Relaxed structures: Mg2GaAl2

Films of Mg2GaAl2 were cut with (001) or (100) faces. Each has the bulk's composition, and bare surfaces. Indices refer to the conventional cell of the ordered crystal (P2/m). The in-plane lattice was held at the bulk's, and all atoms relaxed.

Mg2GaAl2 (P2/m), relaxed in PBEsol (VASP):
{"group": "P2/m", "cell": {"a": 4.539, "b": 2.953, "c": 7.239, "beta": 107.58}, "sites": [["Al", "2n", 0.1995, 0.5, 0.3961], ["Ga", "1b", 0, 0.5, 0], ["Mg", "2m", 0.3881, 0, 0.7816]]}

The (001) surface of Mg2GaAl2 (P2/m), 13.8 Å film, relaxed in r2SCAN (VASP):
10
Lattice="4.506 0 0 0 2.9561 0 0 0 25.3667" pbc="T T F"
Al 2.35 1.478 6.449
Mg 0.098 0 7.574
Ga 2.358 1.478 9.187
Mg 0.118 0 10.71
Al 2.376 1.478 11.955
Al 0.126 1.478 13.412
Mg 2.384 0 14.657
Ga 0.144 1.478 16.18
Mg 2.404 0 17.793
Al 0.153 1.478 18.917

The (100) surface of Mg2GaAl2 (P2/m), 13.0 Å film, relaxed in r2SCAN (VASP):
15
Lattice="2.9561 0 0 0 7.2247 0 0 0 25.0135" pbc="T T F"
Mg 0 0.597 6.79
Al 1.478 3.19 7.276
Ga 1.478 5.741 8.31
Al 1.478 1.231 9.173
Mg 0 3.711 9.876
Mg 0 6.573 10.828
Al 1.478 1.911 11.692
Ga 1.478 4.488 12.507
Al 1.478 7.066 13.321
Mg 0 2.404 14.186
Mg 0 5.265 15.137
Al 1.478 0.521 15.84
Ga 1.478 3.235 16.704
Al 1.478 5.786 17.737
Mg 0 1.155 18.223

The (100) surface of Mg2GaAl2 (P2/m), 13.0 Å film, relaxed in PBEsol (VASP):
15
Lattice="2.9532 0 0 0 7.2395 0 0 0 25.0135" pbc="T T F"
Mg 0 0.583 6.734
Al 1.477 3.2 7.261
Ga 1.477 5.743 8.29
Al 1.477 1.211 9.15
Mg 0 3.712 9.872
Mg 0 6.572 10.826
Al 1.477 1.912 11.685
Ga 1.477 4.497 12.507
Al 1.477 7.083 13.329
Mg 0 2.422 14.187
Mg 0 5.283 15.142
Al 1.477 0.544 15.864
Ga 1.477 3.252 16.723
Al 1.477 5.795 17.753
Mg 0 1.173 18.28
